Orthorhombic Ag2CdVS2Te2 from first principles

This crystal was built from Ag2CdSnS2Te2 (Fmm2) by replacing Sn by Ti, then replacing Ti by V.

The geometry is from r2SCAN (our DFT code, 500 eV cutoff) under symmetry constraints. Single-point runs followed with PBEsol+SOC (VASP). Values from PBEsol (our DFT code) follow a separate relaxation.

Computing times, on virtual CPUs of a shared AMD EPYC server
Method | k-points | One run
r2SCAN (our DFT code) | 7×7×7 | 2.1 min on 4 CPUs
PBEsol (our DFT code) | 7×7×7 | 3.3 min on 1 CPU
PBEsol+SOC (VASP) | 7×7×7 | not given
r2SCAN+rVV10 (VASP) | 7×7×7 | not given
HSE06 (our DFT code) | 7×7×7 | 2.4 min on 16 CPUs
PBEsol+DMFT (w2dynamics) | 6×6×6 | not given
One run is the wall time to compute the 8-atom cell from scratch, at fixed geometry with those k-points, plus any analysis of its bands, orbitals and charges, which differs between methods. DMFT's k-points and times are for primitive cells, which can have fewer atoms, and one run covers its bands and all the iterations of its loop.

r2SCAN tends to overstate a metal's moments. The formation energy's elemental references include the S8 molecule. The density of states is a broadened average over interpolated bands, and can be 20% or more from the value at the Fermi level itself. Bulk Ag2CdVS2Te2 was computed with parallel spins. At its relaxed geometry under PBEsol, the lower of two antiparallel starts ends within 15 meV per magnetic atom, so the true order is left open. That test may not hold for r2SCAN, which finds much larger moments.

The crystal is orthorhombic (Fmm2). Its primitive cell in POSCAR format:
Ag2CdVS2Te2
1.0
0 4.3595 6.0141
4.0947 0 6.0141
4.0947 4.3595 0
S Ag Cd V Te
2 2 1 1 2
Direct
0.6265 0.156 0.3735
0.156 0.6265 0.844
0.4969 0.4969 0.0031
0.9969 0.9969 0.5031
0.7696 0.7696 0.2304
0.2975 0.2975 0.7025
0.3757 0.9327 0.0673
0.9327 0.3757 0.6243

At 0 K, r2SCAN finds no imaginary vibration at the zone centre.

Formation energy (eV/atom): r2SCAN gives −0.429, PBEsol gives −0.255
Spin moment per atom (μB): r2SCAN gives 0.14, PBEsol gives 0.13, PBEsol+SOC gives 0.13
Volume per atom (Å³): r2SCAN gives 26.84, PBEsol gives 25.66
Density of states at E_F (states/eV per atom): r2SCAN gives 0.22, PBEsol gives 0.36, PBEsol+SOC gives 0.39

It has no band gap in r2SCAN, and the states at the Fermi level are mainly V d and Te p. The hybrid HISS in our DFT code has no result, as it relaxes the crystal to another structure. Dynamical mean-field theory (PBEsol+DMFT in w2dynamics; U = 4.9 eV and J = 0.64 eV on V d; a static U of 3 eV on S p and 2 eV on Te p) describes the paramagnet at 600 K. Such results depend on U and J, and some true Mott insulators stay metals. The paramagnet is a metal whose quasiparticles are damped, so its mass enhancement is rough. It has a mass enhancement of 2.5 and unscreened d moments of up to 1.4 μB.